Relaxed structures: NbSSe

In NbSSe, every Nb atom was replaced by W or Re. Each began in the structure of NbSSe, and the atoms and the lattice relaxed within its symmetry.

WSSe (P-3m1), relaxed in rev-vdW-DF2 (VASP):
{"group": "P-3m1", "cell": {"a": 3.239, "c": 12.901}, "sites": [["S", "2d", "1/3", "2/3", 0.6177], ["Se", "2d", "1/3", "2/3", 0.8704], ["W", "2c", 0, 0, 0.2629]]}

ReSSe (P-3m1), unstable to distortion according to a learned potential, relaxed in rev-vdW-DF2 (VASP):
{"group": "P-3m1", "cell": {"a": 3.185, "c": 12.708}, "sites": [["Re", "2c", 0, 0, 0.2635], ["S", "2d", "1/3", "2/3", 0.6192], ["Se", "2d", "1/3", "2/3", 0.8808]]}

ReSSe (P-3m1), held on the lattice of NbSSe, relaxed in rev-vdW-DF2 (VASP) (doubtful):
{"group": "P-3m1", "cell": {"a": 3.388, "c": 12.227}, "sites": [["Re", "2c", 0, 0, 0.266], ["S", "2d", "1/3", "2/3", 0.62], ["Se", "2d", "1/3", "2/3", 0.8672]]}
